Relaxed structures from a DFT study of interstitial P in InSb (F-43m)

They can include metastable forms and reference structures, such as a clean host or a free molecule. Learned potentials proposed many of the starting structures, and made any amorphous part.

A periodic cell (In27PSb27, charge -3), relaxed in r2SCAN+rVV10:
55
Lattice="9.7811 0 -9.7811 0 9.7811 -9.7811 9.7811 9.7811 0" pbc="T T T"
Sb 18.084 17.81 -18.052
Sb 11.39 11.385 -17.938
Sb 14.693 14.685 -17.8
In 13.001 9.742 -16.263
In 13.29 16.372 -15.915
In 7.142 9.033 -15.75
Sb 8.184 11.413 -14.687
Sb 11.329 14.604 -14.733
Sb 11.321 8.137 -14.64
Sb 14.611 11.398 -14.623
Sb 17.956 14.578 -14.636
In 6.978 7.18 -13.747
P 14.249 16.788 -13.411
In 12.993 6.499 -13.03
In 3.532 9.487 -13
In 12.945 13.065 -12.979
In 9.733 16.212 -13.05
In 9.787 9.865 -12.927
Sb 14.565 14.909 -11.607
Sb 11.342 4.846 -11.423
Sb 14.623 8.128 -11.375
Sb 8.14 8.173 -11.377
Sb 4.857 11.39 -11.359
Sb 17.847 11.446 -11.418
Sb 8.096 14.573 -11.414
Sb 11.314 17.93 -11.445
Sb 11.466 11.378 -11.299
In 16.007 13.102 -9.976
In 9.727 6.501 -9.761
In 12.888 16.242 -9.805
In 6.496 16.251 -9.775
In 13.019 3.319 -9.72
In 6.49 9.749 -9.732
In 9.749 12.985 -9.741
In 13.056 9.76 -9.599
Sb 8.029 4.811 -8.271
Sb 4.795 8.091 -8.163
Sb 11.456 7.926 -8.093
Sb 8.181 11.294 -8.083
Sb 14.858 11.331 -8.078
Sb 11.442 14.549 -8.108
In 9.704 3.263 -6.604
In 6.468 6.438 -6.562
In 9.867 9.64 -6.491
In 13.045 12.836 -6.544
In 6.548 12.957 -6.486
In 9.807 16.16 -6.522
Sb 14.199 9.357 -5.953
Sb 4.801 4.833 -4.912
Sb 8.091 8.07 -4.908
Sb 11.479 11.228 -4.773
In 6.461 3.191 -3.303
In 6.499 9.731 -3.251
In 9.793 12.907 -3.309
In 9.748 9.822 -0.074

A periodic cell (In27PSb27, charge -1), relaxed in r2SCAN+rVV10:
55
Lattice="9.7811 0 -9.7811 0 9.7811 -9.7811 9.7811 9.7811 0" pbc="T T T"
In 19.189 19.176 -19.411
Sb 14.689 14.61 -17.78
Sb 17.73 17.538 -17.758
Sb 10.802 11.172 -17.704
In 12.889 9.91 -16.287
In 16.29 19.497 -16.324
In 16.485 13.171 -16.069
In 19.51 16.119 -16.071
Sb 8.348 11.368 -14.931
Sb 11.414 8.144 -14.678
Sb 14.65 11.449 -14.684
Sb 11.441 14.75 -14.639
Sb 14.803 17.836 -14.609
Sb 18.302 14.362 -14.218
In 6.703 12.91 -13.303
In 9.805 9.798 -13.06
In 16.244 9.76 -13.064
In 6.703 6.382 -13.048
In 3.38 9.69 -13.041
In 13.048 13.055 -13.017
In 9.757 16.317 -12.988
Sb 11.193 5.119 -11.622
Sb 4.918 11.615 -11.618
Sb 8.092 14.612 -11.48
Sb 14.631 8.144 -11.374
Sb 8.033 8.321 -11.441
Sb 11.381 11.453 -11.401
Sb 14.644 14.738 -11.398
Sb 11.339 17.978 -11.376
Sb 17.795 11.261 -11.23
In 13.127 3.791 -10.016
P 2.445 11.248 -10.025
In 3.195 6.567 -9.757
In 9.708 6.735 -9.832
In 13.005 9.818 -9.764
In 6.416 10.027 -9.835
In 9.748 13.089 -9.755
In 16.201 13.057 -9.736
Sb 8.015 5.088 -8.262
Sb 4.747 8.375 -8.232
Sb 11.388 8.208 -8.102
Sb 14.615 11.416 -8.075
Sb 8.129 11.476 -8.095
Sb 11.387 14.686 -8.101
In 9.71 3.618 -6.598
In 6.376 6.723 -6.625
In 13.072 6.596 -6.506
In 3.228 3.304 -6.423
In 9.75 9.845 -6.445
Sb 4.984 4.93 -4.931
Sb 8.117 8.142 -4.891
Sb 11.457 11.369 -4.763
In 3.318 6.557 -3.344
In 0.831 2.349 -2.129
In 6.389 6.36 -0.04

A periodic cell (In27PSb27, charge +1), relaxed in r2SCAN+rVV10:
55
Lattice="9.7811 0 -9.7811 0 9.7811 -9.7811 9.7811 9.7811 0" pbc="T T T"
Sb 17.91 17.922 -17.958
Sb 11.431 11.41 -17.926
Sb 14.682 14.673 -17.939
In 13.025 9.773 -16.273
In 19.543 16.299 -16.314
Sb 17.954 14.572 -14.769
Sb 11.395 8.124 -14.684
Sb 8.158 11.408 -14.651
Sb 14.669 11.396 -14.675
Sb 11.381 14.645 -14.705
Sb 14.62 17.866 -14.663
In 6.711 6.482 -13.091
In 9.811 9.776 -13.052
In 12.993 13.008 -13.095
In 19.549 13.024 -13.03
P 13.847 17.125 -12.235
Sb 14.595 14.685 -11.492
Sb 11.423 17.861 -11.473
Sb 11.396 4.875 -11.423
Sb 8.201 8.145 -11.417
Sb 14.646 8.132 -11.441
Sb 11.413 11.4 -11.414
Sb 17.905 11.394 -11.419
Sb 4.89 11.473 -11.409
Sb 8.142 14.671 -11.406
In 6.413 9.671 -9.885
In 6.544 3.288 -9.762
In 13.031 3.289 -9.769
In 9.804 6.51 -9.775
In 13.037 9.757 -9.802
In 9.714 12.965 -9.812
In 9.772 0.033 -9.747
In 3.208 6.477 -9.592
Sb 11.421 8.146 -8.156
Sb 8.061 11.313 -8.244
Sb 14.661 11.401 -8.181
Sb 8.161 4.91 -8.14
Sb 4.879 8.14 -8.099
Sb 11.307 14.575 -8.127
In 9.72 9.741 -6.587
In 6.494 12.964 -6.589
In 6.559 0.04 -6.541
In 9.761 3.228 -6.54
In 6.523 6.507 -6.498
In 13.012 6.472 -6.544
In 13.051 13.03 -6.533
Sb 11.312 11.438 -4.989
Sb 4.876 4.877 -4.9
Sb 8.147 8.147 -4.888
In 3.223 0.203 -3.305
In 6.53 3.284 -3.272
In 3.239 6.494 -3.275
In 9.754 6.468 -3.297
In 6.503 9.757 -3.269
In 6.495 6.519 -0.028

A periodic cell (In27PSb27, charge -2, atomic moments summing to 0.5 μB), relaxed in r2SCAN+rVV10:
55
Lattice="9.7811 0 -9.7811 0 9.7811 -9.7811 9.7811 9.7811 0" pbc="T T T"
In 16.269 16.264 -19.52
Sb 18.114 17.797 -18.027
Sb 11.398 11.361 -17.948
Sb 14.667 14.638 -17.841
In 7.044 9.267 -15.92
In 13.219 16.165 -15.903
Sb 11.386 8.134 -14.659
Sb 11.267 14.517 -14.673
Sb 17.922 14.69 -14.701
Sb 8.232 11.443 -14.644
Sb 14.626 11.407 -14.631
In 6.868 7.288 -13.817
P 14.185 16.761 -13.425
In 19.513 13.032 -13.079
In 13.027 6.509 -13.012
In 9.863 9.845 -12.951
In 12.966 13.028 -12.952
In 9.698 16.204 -13.039
In 13.173 19.252 -12.993
Sb 14.592 14.875 -11.606
Sb 11.365 4.873 -11.412
Sb 14.654 8.139 -11.362
Sb 8.156 8.182 -11.449
Sb 4.846 11.343 -11.414
Sb 17.842 11.474 -11.428
Sb 8.089 14.581 -11.372
Sb 11.277 17.878 -11.397
Sb 11.487 11.361 -11.261
In 19.507 9.836 -9.859
In 16.018 13.083 -9.927
In 13.014 3.259 -9.767
In 9.74 6.526 -9.77
In 6.511 9.75 -9.775
In 12.93 16.219 -9.799
In 9.751 12.981 -9.73
In 13.099 9.742 -9.573
Sb 8.038 4.836 -8.277
Sb 4.832 8.092 -8.19
Sb 8.166 11.301 -8.091
Sb 11.504 14.494 -8.109
Sb 11.462 7.957 -8.045
Sb 14.912 11.285 -8
In 9.699 3.247 -6.653
In 6.496 6.467 -6.559
In 3.269 9.744 -6.509
In 9.863 9.696 -6.472
In 13.1 12.828 -6.462
In 6.546 12.971 -6.497
In 9.9 16.152 -6.545
Sb 14.052 9.165 -5.959
Sb 4.851 4.86 -4.891
Sb 8.109 8.094 -4.901
Sb 11.425 11.311 -4.731
In 6.472 3.201 -3.272
In 6.508 9.746 -3.254

A periodic cell (In27PSb27, atomic moments summing to 0.5 μB), relaxed in r2SCAN+rVV10:
55
Lattice="9.7811 0 -9.7811 0 9.7811 -9.7811 9.7811 9.7811 0" pbc="T T T"
In 19.259 19.237 -19.437
Sb 10.999 11.239 -17.786
Sb 14.707 14.608 -17.793
Sb 17.792 17.638 -17.733
In 12.974 9.887 -16.292
In 16.283 19.531 -16.291
In 9.738 6.346 -16.073
In 16.481 13.153 -16.07
Sb 8.198 11.416 -14.75
Sb 11.382 8.201 -14.701
Sb 14.664 11.456 -14.663
Sb 11.422 14.704 -14.663
Sb 14.805 17.793 -14.648
Sb 18.287 14.376 -14.239
In 16.251 9.762 -13.056
In 13.149 19.416 -13.114
In 6.689 6.376 -13.045
In 9.791 9.815 -13.028
In 13.038 13.057 -13.014
In 9.771 16.306 -13.025
Sb 11.156 5.149 -11.638
Sb 4.871 11.506 -11.538
Sb 14.633 8.155 -11.369
Sb 8.036 8.291 -11.437
Sb 11.389 11.452 -11.389
Sb 8.131 14.671 -11.403
Sb 14.644 14.727 -11.404
Sb 11.357 17.96 -11.398
Sb 17.81 11.28 -11.244
P 2.446 11.175 -10.244
In 13.048 3.845 -9.997
In 16.203 6.44 -9.776
In 9.678 6.717 -9.789
In 13.01 9.818 -9.758
In 6.454 9.954 -9.784
In 12.986 16.336 -9.766
In 9.765 13.068 -9.737
In 16.208 13.068 -9.743
Sb 8.046 5.023 -8.221
Sb 4.786 8.3 -8.21
Sb 11.395 8.192 -8.114
Sb 14.632 11.416 -8.09
Sb 8.132 11.47 -8.089
Sb 11.385 14.698 -8.104
In 6.421 6.67 -6.597
In 3.231 3.295 -6.467
In 9.65 3.489 -6.52
In 13.047 6.558 -6.519
In 9.742 9.812 -6.469
Sb 4.908 4.955 -4.932
Sb 8.118 8.141 -4.883
Sb 11.476 11.339 -4.828
In 6.604 3.307 -3.388
In 3.282 6.62 -3.349
In 0.77 2.418 -2.289

A periodic cell (In27PSb27, charge +1), relaxed in r2SCAN+rVV10:
55
Lattice="9.7811 0 -9.7811 0 9.7811 -9.7811 9.7811 9.7811 0" pbc="T T T"
In 9.819 9.796 -19.534
In 13.05 13.06 -19.537
In 16.39 16.385 -19.531
Sb 11.429 11.434 -17.923
Sb 14.672 14.65 -17.868
Sb 17.993 17.972 -17.869
In 6.571 9.842 -16.278
In 9.802 13.048 -16.307
P 13.906 13.904 -15.437
Sb 14.633 11.458 -14.706
Sb 11.47 14.648 -14.692
Sb 18.021 14.652 -14.673
Sb 14.682 18.025 -14.663
Sb 11.454 8.166 -14.642
Sb 8.183 11.459 -14.644
In 16.129 16.111 -13.202
In 9.695 9.69 -13.062
In 13.085 6.543 -13.015
In 3.289 9.844 -12.991
In 16.368 9.851 -12.974
In 9.817 16.387 -12.97
In 12.963 12.981 -12.811
Sb 8.005 8.019 -11.553
Sb 11.454 4.933 -11.379
Sb 14.704 8.182 -11.389
Sb 11.285 11.301 -11.366
Sb 4.924 11.464 -11.38
Sb 17.991 11.465 -11.354
Sb 8.172 14.709 -11.4
Sb 11.479 17.967 -11.357
Sb 14.655 14.636 -11.323
In 9.7 6.531 -9.86
In 6.503 9.698 -9.864
In 13.063 9.807 -9.767
In 9.791 13.071 -9.768
In 6.559 3.271 -9.712
In 3.283 6.534 -9.712
Sb 11.307 8.207 -8.251
Sb 8.194 11.306 -8.267
Sb 8.176 4.928 -8.114
Sb 4.921 8.164 -8.114
Sb 14.681 11.419 -8.127
Sb 11.43 14.663 -8.127
In 13.003 6.777 -6.57
In 6.761 12.985 -6.576
In 3.288 3.273 -6.491
In 0.068 6.54 -6.496
In 6.548 6.542 -6.481
In 3.248 9.787 -6.538
In 9.799 9.815 -6.495
Sb 4.91 4.911 -4.873
Sb 8.171 8.186 -4.862
Sb 11.436 11.425 -4.873
In 0.072 3.28 -3.215
In 6.542 3.297 -3.244

A periodic cell (In27PSb27, atomic moments summing to 0.5 μB), relaxed in r2SCAN+rVV10:
55
Lattice="9.7811 0 -9.7811 0 9.7811 -9.7811 9.7811 9.7811 0" pbc="T T T"
In 16.227 16.289 -19.481
Sb 11.407 11.385 -17.914
Sb 17.927 17.917 -17.918
Sb 14.713 14.571 -17.815
In 9.776 6.531 -16.26
In 6.531 9.76 -16.286
In 13.055 9.792 -16.266
In 9.779 13.022 -16.302
In 13.043 16.24 -16.199
Sb 8.147 11.403 -14.652
Sb 17.945 14.642 -14.652
Sb 11.435 8.137 -14.636
Sb 14.726 11.349 -14.616
Sb 11.385 14.621 -14.618
Sb 14.67 17.936 -14.644
In 13.083 13.033 -13.074
In 3.252 9.779 -13.012
In 9.79 9.763 -13.037
In 6.516 13.025 -13.017
In 16.312 16.265 -13.02
In 12.991 6.511 -12.918
Sb 17.894 11.342 -11.457
Sb 11.331 11.533 -11.475
Sb 11.304 4.839 -11.371
Sb 8.143 8.17 -11.387
Sb 4.851 11.438 -11.385
Sb 8.076 14.731 -11.403
Sb 14.649 14.672 -11.399
Sb 11.39 17.93 -11.402
Sb 14.615 8.181 -11.315
In 3.262 6.552 -9.765
In 6.481 9.79 -9.779
In 19.54 9.791 -9.773
In 13.067 10.158 -9.809
In 16.311 13.011 -9.844
In 9.754 13.16 -9.799
In 13.017 3.294 -9.731
In 9.657 6.512 -9.682
Sb 12.317 7.647 -9.005
Sb 8.178 11.424 -8.227
Sb 8.057 4.803 -8.123
Sb 4.898 8.151 -8.119
Sb 14.742 11.512 -8.064
Sb 11.413 14.706 -8.13
P 10.428 7.535 -7.194
In 9.783 9.869 -6.568
In 3.277 3.341 -6.475
In 6.499 6.496 -6.474
In 6.587 12.941 -6.476
Sb 8.171 8.143 -4.923
Sb 11.454 11.4 -4.918
Sb 4.869 4.927 -4.792
In 9.752 6.528 -3.25
In 9.779 12.965 -3.269
In 6.511 9.605 -3.243

A periodic cell (In27PSb27, charge -1), relaxed in r2SCAN+rVV10:
55
Lattice="9.7811 0 -9.7811 0 9.7811 -9.7811 9.7811 9.7811 0" pbc="T T T"
In 9.864 9.863 -19.486
Sb 14.933 14.62 -18.09
Sb 17.973 18.023 -17.897
Sb 11.125 11.267 -17.394
In 9.826 6.581 -16.3
In 16.108 19.373 -16.234
In 9.441 12.933 -15.858
Sb 14.302 17.544 -15.039
Sb 11.43 8.373 -14.803
Sb 14.848 11.521 -14.579
Sb 17.982 14.768 -14.641
Sb 11.338 14.53 -14.507
Sb 7.791 11.254 -14.45
In 13.105 6.81 -13.25
In 16.165 16.444 -13.187
In 13.097 19.377 -13.247
In 9.884 3.384 -13.021
In 9.763 9.814 -13.018
In 9.823 16.358 -12.968
In 16.468 9.864 -12.947
In 13.123 13.024 -12.911
Sb 11.519 5.216 -11.648
Sb 8.122 8.114 -11.461
Sb 4.819 11.231 -11.465
Sb 14.774 8.201 -11.426
Sb 11.464 11.343 -11.35
Sb 8.214 14.659 -11.385
Sb 14.756 14.729 -11.366
Sb 11.468 17.994 -11.362
Sb 18.072 11.537 -11.336
In 9.828 6.598 -9.798
In 6.602 9.803 -9.79
In 6.688 16.405 -9.791
In 6.606 3.338 -9.694
In 3.307 6.555 -9.749
In 13.13 9.73 -9.716
In 9.862 13.032 -9.75
P 11.267 3.627 -8.804
Sb 8.295 4.891 -8.057
Sb 11.543 8.044 -8.055
Sb 4.978 8.184 -8.139
Sb 8.269 11.355 -8.128
Sb 14.725 11.432 -8.12
Sb 11.459 14.703 -8.123
In 12.409 5.433 -7.231
In 3.295 3.268 -6.492
In 6.564 6.485 -6.524
In 9.871 9.707 -6.47
In 3.517 9.912 -6.483
In 6.692 13.073 -6.529
Sb 4.899 4.938 -4.863
Sb 8.171 8.145 -4.854
Sb 11.437 11.428 -4.862
In 6.381 3.304 -3.083
In 3.529 3.536 -0.442

A periodic cell (In27PSb27, charge -1), relaxed in r2SCAN+rVV10:
55
Lattice="9.7811 0 -9.7811 0 9.7811 -9.7811 9.7811 9.7811 0" pbc="T T T"
In 16.195 16.256 -19.474
Sb 11.407 11.384 -17.925
Sb 17.908 17.909 -17.929
Sb 14.667 14.596 -17.764
In 6.528 9.752 -16.272
In 13.054 9.796 -16.267
In 9.775 13.018 -16.295
In 9.76 6.547 -16.246
Sb 11.436 14.603 -14.651
Sb 11.441 8.134 -14.621
Sb 14.766 11.318 -14.619
Sb 8.158 11.387 -14.64
Sb 17.955 14.616 -14.648
Sb 14.669 17.917 -14.641
In 13.109 13.009 -13.095
In 9.777 16.26 -13.064
In 3.27 9.778 -13.011
In 9.801 9.759 -13.005
In 6.516 13.01 -13.014
In 16.322 16.245 -13.018
In 12.942 6.471 -12.87
Sb 17.881 11.307 -11.507
Sb 11.365 11.535 -11.468
Sb 8.137 8.161 -11.372
Sb 4.836 11.453 -11.369
Sb 8.075 14.734 -11.41
Sb 14.646 14.663 -11.4
Sb 11.376 17.928 -11.422
Sb 11.201 4.861 -11.317
Sb 14.596 8.165 -11.31
In 16.321 12.986 -9.878
In 3.26 6.568 -9.774
In 6.477 9.797 -9.782
In 19.526 9.793 -9.78
In 9.766 13.169 -9.818
In 12.999 3.34 -9.742
In 13.036 10.166 -9.726
In 9.642 6.663 -9.506
Sb 12.367 7.624 -9.119
Sb 8.181 11.445 -8.24
Sb 8.05 4.771 -8.143
Sb 4.908 8.142 -8.11
Sb 14.767 11.527 -8.06
Sb 11.408 14.724 -8.129
P 10.355 7.562 -7.069
In 9.88 9.933 -6.647
In 3.3 3.368 -6.484
In 6.498 6.449 -6.476
In 12.923 6.622 -6.482
In 6.575 12.951 -6.501
Sb 8.252 8.098 -5.013
Sb 11.49 11.418 -4.924
Sb 4.861 4.932 -4.762
In 6.542 9.506 -3.291
In 9.816 12.947 -3.26

A periodic cell (In64PSb64, atomic moments summing to 0.4 μB), relaxed in r2SCAN+rVV10:
129
Lattice="-13.0415 0 13.0415 0 13.0415 13.0415 -13.0415 13.0415 0" pbc="T T T"
In -13.048 13.031 0.015
In -0.026 3.281 3.28
In -9.78 6.527 3.255
In -3.392 6.454 3.337
In -6.549 9.795 3.269
In -9.809 13.036 3.26
Sb -4.996 4.799 4.933
Sb -8.149 8.14 4.9
Sb -11.42 11.396 4.897
Sb -14.678 14.653 4.894
P -2.534 7.513 5.758
In -9.788 3.275 6.523
In -13.051 6.523 6.53
In -9.782 9.769 6.524
In -3.301 9.785 6.521
In -13.05 13.026 6.529
In -6.492 13.005 6.536
In -9.737 16.227 6.516
In -16.315 16.268 6.524
In -6.531 6.526 6.566
In -13.054 19.466 6.626
Sb -11.409 14.653 8.15
Sb -8.178 4.893 8.175
Sb -11.421 8.153 8.161
Sb -4.96 8.197 8.2
Sb -14.684 11.406 8.163
Sb -8.153 11.399 8.157
Sb -17.952 14.661 8.169
Sb -14.715 17.864 8.22
In -3.274 12.999 9.746
In -13.065 3.272 9.815
In -6.539 3.26 9.791
In -16.315 6.522 9.798
In -9.835 6.495 9.804
In -3.311 6.538 9.764
In -19.578 9.788 9.795
In -13.049 9.781 9.793
In -6.583 9.768 9.835
In -0.027 9.79 9.79
In -16.32 13.029 9.792
In -9.78 13.032 9.773
In -13.029 16.267 9.793
In -6.526 16.303 9.794
Sb -14.666 8.141 11.426
Sb -8.158 8.098 11.416
Sb -17.943 11.405 11.436
Sb -11.402 11.412 11.407
Sb -4.902 11.396 11.405
Sb -21.209 14.67 11.42
Sb -14.69 14.678 11.403
Sb -8.151 14.659 11.411
Sb -17.952 17.938 11.417
Sb -11.416 17.936 11.399
Sb -14.692 21.182 11.401
Sb -11.459 4.898 11.469
In -16.283 9.778 13.045
In -9.718 9.787 12.98
In -3.27 9.77 13.038
In -6.511 13.03 13.035
In -13.017 13.091 12.999
In -3.245 16.248 13.023
In -16.308 16.321 13.032
In -9.771 16.318 13.021
In -13.047 19.565 13.028
In -9.786 22.81 13.029
In -9.8 3.252 13.054
In -19.531 6.519 13.062
In -13.061 6.549 13.126
In -19.578 13.044 13.052
In -19.579 19.535 13.081
Sb -11.359 8.245 14.623
Sb -14.711 11.528 14.606
Sb -14.741 4.872 14.686
Sb -17.916 8.184 14.712
Sb -21.217 11.411 14.667
Sb -8.145 11.413 14.661
Sb -24.481 14.68 14.688
Sb -17.961 14.712 14.66
Sb -11.403 14.7 14.661
Sb -4.893 14.654 14.665
Sb -21.242 17.935 14.703
Sb -14.679 17.945 14.668
Sb -8.149 17.937 14.667
Sb -17.946 21.194 14.676
Sb -11.419 21.19 14.666
Sb -14.685 24.439 14.675
In -12.912 10.11 16.187
In -9.851 6.541 16.311
In -6.535 9.78 16.307
In -16.324 13.108 16.292
In -9.742 13.089 16.274
In -19.591 16.314 16.316
In -13.039 16.324 16.294
In -6.558 16.253 16.276
In -16.315 19.565 16.305
In -13.052 22.811 16.304
In -16.315 26.069 16.307
Sb -13.741 7.631 17.044
Sb -17.914 11.417 17.9
Sb -21.16 14.611 17.927
Sb -14.675 14.706 17.929
Sb -17.946 17.939 17.938
Sb -11.414 17.947 17.933
Sb -21.204 21.179 17.926
Sb -14.683 21.189 17.94
Sb -17.945 24.445 17.942
Sb -11.34 11.537 17.979
Sb -8.154 14.673 17.951
Sb -24.424 17.873 17.984
In -9.783 9.775 19.54
In -13.046 13.108 19.583
In -16.313 16.316 19.571
In -19.574 19.563 19.578
In -16.314 22.817 19.573
In -19.573 26.07 19.575
Sb -14.662 11.4 21.146
Sb -17.937 14.674 21.198
Sb -11.414 14.711 21.222
Sb -21.2 17.914 21.189
Sb -14.681 17.939 21.207
Sb -24.485 21.221 21.178
Sb -17.945 21.196 21.209
Sb -21.214 24.446 21.2
In -9.796 13.043 22.827
In -22.837 19.559 22.796
Sb -14.68 14.618 24.427
Sb -17.924 17.916 24.468
Sb -21.19 21.169 24.454
Sb -24.462 24.45 24.456

A periodic cell (In64PSb64, charge +1), relaxed in r2SCAN+rVV10:
129
Lattice="-13.0415 0 13.0415 0 13.0415 13.0415 -13.0415 13.0415 0" pbc="T T T"
In -3.26 3.263 0.003
In -9.814 9.741 0.181
In -3.263 0.009 3.256
In -6.517 3.263 3.258
In -0.017 3.266 3.26
In -3.257 6.508 3.26
In -13.063 9.793 3.267
In -6.513 9.788 3.294
In -9.776 13.049 3.292
Sb -4.898 4.891 4.883
Sb -8.158 8.146 4.885
Sb -11.417 11.405 4.886
Sb -14.674 14.667 4.886
In -9.772 3.267 6.503
In -3.258 3.269 6.502
In -13.04 6.519 6.521
In -6.53 6.516 6.511
In -9.787 9.776 6.515
In -3.271 9.762 6.505
In -13.049 13.034 6.514
In -6.519 13.042 6.533
In -9.799 16.293 6.503
In -19.509 13.102 6.556
Sb -8.156 4.888 8.143
Sb -11.414 8.147 8.146
Sb -4.9 8.141 8.139
Sb -14.675 11.405 8.144
Sb -8.156 11.405 8.144
Sb -11.42 14.663 8.139
Sb -14.67 17.935 8.132
Sb -17.898 14.706 8.187
In -9.814 0.186 9.747
In -19.378 9.742 9.745
In -0.049 9.751 9.745
In -13.057 3.269 9.792
In -6.516 3.293 9.784
In -16.289 6.501 9.788
In -9.786 6.517 9.773
In -3.271 6.508 9.759
In -13.045 9.778 9.775
In -6.527 9.773 9.771
In -16.272 13.049 9.785
In -9.789 13.037 9.771
In -3.262 13.039 9.79
In -13.057 16.293 9.76
In -6.524 16.302 9.789
In -9.807 19.517 9.755
Sb -11.414 4.889 11.404
Sb -14.674 8.148 11.404
Sb -8.157 8.145 11.403
Sb -17.883 11.412 11.414
Sb -11.415 11.406 11.403
Sb -4.899 11.408 11.405
Sb -21.186 14.721 11.417
Sb -14.663 14.673 11.416
Sb -8.155 14.665 11.405
Sb -17.927 17.936 11.416
Sb -11.422 17.903 11.401
Sb -14.698 21.18 11.4
In -9.776 3.295 13.048
In -13.047 6.517 13.03
In -6.521 6.53 13.037
In -9.788 9.775 13.034
In -3.262 9.792 13.035
In -19.63 12.971 12.973
In -13.028 13.044 13.04
In -6.521 13.046 13.039
In -16.333 16.267 13.042
In -9.772 16.3 13.037
In -13.083 19.52 13.005
In -19.502 6.549 13.099
In -16.266 9.789 13.051
In -26.043 13.099 13.089
Sb -17.986 14.61 14.614
Sb -14.673 4.891 14.661
Sb -11.42 8.143 14.66
Sb -17.9 8.192 14.702
Sb -21.189 11.414 14.718
Sb -14.66 11.423 14.674
Sb -8.152 11.409 14.66
Sb -24.412 14.705 14.702
Sb -11.398 14.675 14.672
Sb -4.893 14.675 14.666
Sb -21.182 17.938 14.674
Sb -14.696 17.904 14.663
Sb -8.144 17.942 14.659
Sb -11.489 21.116 14.709
Sb -17.929 21.203 14.67
Sb -14.662 24.462 14.656
In -9.799 6.509 16.288
In -13.053 9.765 16.29
In -6.524 9.79 16.296
In -16.331 13.044 16.271
In -9.77 13.041 16.296
In -19.558 16.269 16.27
In -13.046 16.294 16.294
In -9.775 19.543 16.312
In -16.311 19.553 16.291
Sb -14.672 8.138 17.925
Sb -17.928 11.421 17.939
Sb -11.42 11.406 17.9
Sb -21.182 14.674 17.939
Sb -14.694 14.665 17.907
Sb -8.142 14.661 17.938
Sb -24.467 17.932 17.925
Sb -17.938 17.905 17.908
Sb -11.418 17.923 17.927
Sb -21.201 21.183 17.902
Sb -14.677 21.181 17.924
Sb -17.947 24.461 17.938
In -9.811 9.756 19.512
In -13.081 13.006 19.521
In -19.6 19.521 19.52
In -16.295 22.834 19.539
In -13.032 6.533 19.564
In -16.308 16.293 19.556
Sb -11.487 14.709 21.117
Sb -17.892 21.113 21.114
Sb -14.702 11.403 21.178
Sb -17.929 14.675 21.204
Sb -21.201 17.905 21.18
Sb -14.674 17.923 21.183
Sb -24.443 21.198 21.196
Sb -21.236 24.417 21.164
P -22.039 23.61 23.604
Sb -21.227 21.168 24.415
Sb -24.48 24.412 24.403
Sb -14.662 14.662 24.459
Sb -17.941 17.942 24.458
